Relaxed structures: VTaSe4

Biaxial strain was applied to VTaSe4 in the (0001) plane. Positive strain is tensile. The atoms and the rest of the lattice relaxed, so that the only stress is the imposed one.

VTaSe4 (P-6m2), -1.6% biaxial strain in the (0001) plane, spin-polarized, relaxed in PBE+D3(BJ) (GPAW):
{"group": "P-6m2", "cell": {"a": 3.321, "c": 12.179}, "sites": [["Se", "2h", "1/3", "2/3", 0.1409], ["Se", "2i", "2/3", "1/3", 0.3705], ["Ta", "1a", 0, 0, 0], ["V", "1b", 0, 0, 0.5]]}

VTaSe4 (P-6m2), -0.8% biaxial strain in the (0001) plane, spin-polarized, relaxed in PBE+D3(BJ) (GPAW):
{"group": "P-6m2", "cell": {"a": 3.348, "c": 12.129}, "sites": [["Se", "2h", "1/3", "2/3", 0.1407], ["Se", "2i", "2/3", "1/3", 0.3705], ["Ta", "1a", 0, 0, 0], ["V", "1b", 0, 0, 0.5]]}

VTaSe4 (P-6m2), +0.8% biaxial strain in the (0001) plane, spin-polarized, relaxed in PBE+D3(BJ) (GPAW):
{"group": "P-6m2", "cell": {"a": 3.402, "c": 12.034}, "sites": [["Se", "2h", "1/3", "2/3", 0.1402], ["Se", "2i", "2/3", "1/3", 0.3706], ["Ta", "1a", 0, 0, 0], ["V", "1b", 0, 0, 0.5]]}

VTaSe4 (P-6m2), +1.6% biaxial strain in the (0001) plane, spin-polarized, relaxed in PBE+D3(BJ) (GPAW):
{"group": "P-6m2", "cell": {"a": 3.429, "c": 11.989}, "sites": [["Se", "2h", "1/3", "2/3", 0.1399], ["Se", "2i", "2/3", "1/3", 0.3707], ["Ta", "1a", 0, 0, 0], ["V", "1b", 0, 0, 0.5]]}

VTaSe4 (P-6m2), +1.6% biaxial strain in the (0001) plane, other dimensions held, spin-polarized, relaxed in PBE+D3(BJ) (GPAW):
{"group": "P-6m2", "cell": {"a": 3.429, "c": 12.08}, "sites": [["Se", "2h", "1/3", "2/3", 0.139], ["Se", "2i", "2/3", "1/3", 0.3714], ["Ta", "1a", 0, 0, 0], ["V", "1b", 0, 0, 0.5]]}
